Rb2NaSbO4 (I-4)

Rb2NaSbO4 was modelled from K2NaSbO4 (I-4) by replacing K by Rb.

The geometry is from PBEsol (VASP, 520 eV cutoff) under symmetry constraints. Values from the hybrid HSE06 (VASP), r2SCAN (GPAW) and the hybrid B1WC (VASP) follow a separate relaxation.

Computing times, on virtual CPUs of a shared Intel Xeon server
Method | k-points | One run
PBEsol (VASP) | 6×6×6 | not given
r2SCAN (GPAW) | 6×6×6 | 19 min on 8 CPUs
B1WC (VASP) | 3×3×3 | not given
HSE06 (VASP) | 3×3×3 | not given
RPA@r2SCAN (VASP) | n/a | not given
One run is the wall time to compute the 8-atom cell from scratch, at fixed geometry with those k-points, plus any analysis of its bands, orbitals and charges, which differs between methods. Semilocal runs correct the energies, forces and stresses of B1WC (VASP) and HSE06 (VASP) for a coarse k-mesh, and a single run's time leaves them out. The RPA's time for a cell covers about twenty starts of its program, on the primitive cell and several k-meshes, which count as one run.

Spin-orbit coupling is left out of the properties listed below, though the crystal holds Sb. B1WC is a global hybrid on the Wu-Cohen GGA, made for ferroelectric oxides. The HSE06 k-mesh is coarse, which can put its gap about 0.05 eV off.

{"space_group": "I-4 (No. 82)", "abc_angstrom": [6.303, 6.303, 7.926], "angles": [90, 90, 90], "sites": [["O", "8g", 0.2062, 0.3531, 0.1188], ["Na", "2b", 0, 0, 0.5], ["Rb", "2a", 0, 0, 0], ["Rb", "2d", 0.5, 0, 0.25], ["Sb", "2c", 0, 0.5, 0.25]]}

Property | Method and value
Band gap (eV) | PBEsol gives 2.62, HSE06 gives 4.44, r2SCAN gives 3.44, B1WC gives 4.28
Formation energy (eV/atom) | PBEsol gives −1.609, HSE06 gives −1.588, r2SCAN gives −1.724
Volume per atom (Å³) | PBEsol gives 19.68, HSE06 gives 20.29, r2SCAN gives 19.65, B1WC gives 19.55
Bulk modulus (GPa) | PBEsol gives 31
Harmonic-mean electron mass (m_e) | PBEsol gives 0.454, HSE06 gives 0.457, r2SCAN gives 0.460
Long-wavelength refractive index | PBEsol gives 1.69
Shear modulus (GPa) | PBEsol gives 8
Debye temperature from elasticity (K) | PBEsol gives 180

In PBEsol the gap is nearly direct; the valence edge is mainly O p; the conduction edge is mainly O p and O s. The machine-learned potential MACE-MPA-0 has no result, as it relaxes the parent to another structure.

At 0 K, PBEsol finds no imaginary vibration at the zone centre. The RPA's numerical error is about 5 meV per atom in a crystal with a clear gap and 15 in one without, or at times three times that, so it doesn't resolve smaller differences. In RPA@r2SCAN (VASP), at the PBEsol geometry and so with some strain energy, this crystal's formation energy from the elements is −1.761 eV/atom.